Trigonal Pt3Pd2Cu from first principles

The starting structure is a calculated one from the Open Quantum Materials Database.

How was it computed?
The geometry is from r2SCAN (VASP, 500 eV cutoff) under symmetry constraints. Values from PBEsol (VASP), the machine-learned potential PET-OMat-S and revTPSS (VASP) follow a separate relaxation.

Computing times, on virtual CPUs of a shared Intel Xeon server
Method | k-points | One run
r2SCAN (VASP) | 15×15×3 | not given
PBEsol (VASP) | 15×15×3 | not given
revTPSS (VASP) | 15×15×3 | not given
PET-OMat-S | n/a | under 1 s on 1 CPU
PBEsol+DMFT (w2dynamics) | 18×18×4 | 9 min on 8 CPUs
One run is the wall time to compute the 6-atom cell from scratch, at fixed geometry with those k-points, plus any analysis of its bands, orbitals and charges, which differs between methods. DMFT's k-points and times are for primitive cells, which can have fewer atoms, and one run covers its bands and all the iterations of its loop.

Optical values are for the mean permittivity over polarisations, from direct transitions, broadened by 0.1 eV or more, and lack excitons, local fields and phonons. They have a k-mesh of their own (24×24×6), which can leave them a few per cent off. Free electrons have Gaussian fillings of 0.2 eV here, and an assumed damping of 0.1 eV. In tests on known metals, the reflectance of orange or red light was typically 5 points off, but up to 30 in coloured ones such as copper and gold. In tests on known crystals, the index and extinction at 193 nm were typically 0.1 off, and at times 0.6. The density of states is a broadened average over interpolated bands, and can be 20% or more from the value at the Fermi level itself.

Where are the atoms?
The crystal is trigonal (P-3m1). Its primitive cell in POSCAR format:
Pt3Pd2Cu
1.0
2.7426 0 0
-1.3713 2.3752 0
0 0 13.4854
Cu Pd Pt
1 2 3
Direct
0 0 0.5
0.3333 0.6667 0.1713
0.6667 0.3333 0.8287
0 0 0
0.3333 0.6667 0.6558
0.6667 0.3333 0.3442

What does the calculation predict?
Property | Method and value
Formation energy (eV/atom) | r2SCAN gives −0.090, PBEsol gives −0.074, PET-OMat-S gives −0.092, revTPSS gives −0.070
Volume per atom (Å³) | r2SCAN gives 14.64, PBEsol gives 14.30, PET-OMat-S gives 14.90, revTPSS gives 14.32
Reflectance at 589 nm (%) | r2SCAN gives 72.4, PBEsol gives 72.9
Refractive index at 589 nm | r2SCAN gives 2.00, PBEsol gives 1.96
Extinction coefficient at 193 nm | r2SCAN gives 1.48, PBEsol gives 1.44
Bulk modulus (GPa) | PBEsol gives 242, PET-OMat-S gives 203
Density of states at E_F (states/eV per atom) | r2SCAN gives 1.45, PBEsol gives 1.52, revTPSS gives 1.48

It has no band gap in r2SCAN, and the states at the Fermi level are mainly Pt d and Pd d. Dynamical mean-field theory (PBEsol+DMFT in w2dynamics; U = 5.1 eV and J = 0.7 eV on Pd d) describes the paramagnet at 600 K. Such results depend on U and J. The paramagnet is a Fermi liquid. It has a mass enhancement of 1.1 and no large unscreened d moment.

What is known of its stability?
At 0 K, PBEsol finds no imaginary vibration at the zone centre.